Lu4AuCu2Ga (R-3m)

This crystal was built from Sc4AuCu2Ga (R-3m) by replacing Sc by Lu.

Our DFT code relaxed the cell in r2SCAN, with our DFT code's soft PAW datasets, plane waves to 500 eV, Gaussian smearing of 0.1 eV. That geometry also served for LDA (VASP). A copy was also relaxed with PBEsol (our DFT code) and the machine-learned potential MACE-MPA-0.

Computing times, on virtual CPUs of a shared AMD EPYC server
Method | k-points | One run
r2SCAN (our DFT code) | 9×9×9 | 1.7 min on 1 CPU
PBEsol (our DFT code) | 9×9×9 | 70 s on 1 CPU
LDA (VASP) | 9×9×9 | not given
r2SCAN+SOC (our DFT code) | 9×9×9 | 1.9 min on 4 CPUs
HSEsol (our DFT code) | 7×7×7 | 52 s on 12 CPUs
MACE-MPA-0 | n/a | under 1 s on 1 CPU
One run is the wall time to compute the 8-atom cell from scratch, at fixed geometry with those k-points, plus any analysis of its bands, orbitals and charges, which differs between methods.

The density of states is a broadened average over interpolated bands, and can be 20% or more from the value at the Fermi level itself.

Trigonal, R-3m (No. 166, hexagonal axes), with a = 4.849 Å, c = 23.852 Å
Lu 6c (0, 0, 0.1247), 6c (0, 0, 0.3747)
Cu 6c (0, 0, 0.2466)
Ga 3b (0, 0, 1/2)
Au 3a (0, 0, 0)

Property | Method and value
Formation energy (eV/atom) | r2SCAN gives −0.541, PBEsol gives −0.494, MACE-MPA-0 gives −0.526
Volume per atom (Å³) | r2SCAN gives 20.24, PBEsol gives 19.75, MACE-MPA-0 gives 20.77
Bulk modulus (GPa) | r2SCAN gives 89, PBEsol gives 91, MACE-MPA-0 gives 79
Density of states at E_F (states/eV per atom) | r2SCAN gives 0.55, PBEsol gives 0.60, LDA gives 0.63
Shear modulus (GPa) | r2SCAN gives 41, PBEsol gives 39, MACE-MPA-0 gives 43
Debye temperature from elasticity (K) | r2SCAN gives 232, PBEsol gives 226, MACE-MPA-0 gives 239
Highest phonon at Γ (cm⁻¹) | PBEsol gives 162, MACE-MPA-0 gives 125

It has no band gap in r2SCAN, and the states at the Fermi level are mainly Lu d. It has none in HSEsol either.

At 0 K, PBEsol finds no imaginary vibration at the zone centre.